Relaxed structures: RbBr

In RbBr, every Rb atom was replaced by Na, K, Ag or Cs. Each began in the structure of RbBr, and the atoms and the lattice relaxed within its symmetry.

RbBr (Fm-3m), relaxed in WC (Quantum ESPRESSO):
{"group": "Fm-3m", "cell": {"a": 6.867}, "sites": [["Br", "4b", 0, 0, 0.5], ["Rb", "4a", 0, 0, 0]]}

KBr (Fm-3m), relaxed in WC (Quantum ESPRESSO):
{"group": "Fm-3m", "cell": {"a": 6.571}, "sites": [["Br", "4b", 0, 0, 0.5], ["K", "4a", 0, 0, 0]]}

AgBr (Fm-3m), relaxed in WC (Quantum ESPRESSO):
{"group": "Fm-3m", "cell": {"a": 5.678}, "sites": [["Ag", "4a", 0, 0, 0], ["Br", "4b", 0, 0, 0.5]]}

AgBr (Fm-3m), relaxed in PBE (SIESTA):
{"group": "Fm-3m", "cell": {"a": 5.873}, "sites": [["Ag", "4a", 0, 0, 0], ["Br", "4b", 0, 0, 0.5]]}

CsBr (Fm-3m), relaxed in WC (Quantum ESPRESSO):
{"group": "Fm-3m", "cell": {"a": 7.209}, "sites": [["Br", "4b", 0, 0, 0.5], ["Cs", "4a", 0, 0, 0]]}

CsBr (Fm-3m), relaxed in PBE (SIESTA):
{"group": "Fm-3m", "cell": {"a": 7.377}, "sites": [["Br", "4b", 0, 0, 0.5], ["Cs", "4a", 0, 0, 0]]}

KBr (Fm-3m), held on the lattice of RbBr, relaxed in WC (Quantum ESPRESSO):
{"group": "Fm-3m", "cell": {"a": 6.867}, "sites": [["Br", "4b", 0, 0, 0.5], ["K", "4a", 0, 0, 0]]}

KBr (Fm-3m), held on the lattice of RbBr, relaxed in PBE (SIESTA):
{"group": "Fm-3m", "cell": {"a": 7.021}, "sites": [["Br", "4b", 0, 0, 0.5], ["K", "4a", 0, 0, 0]]}
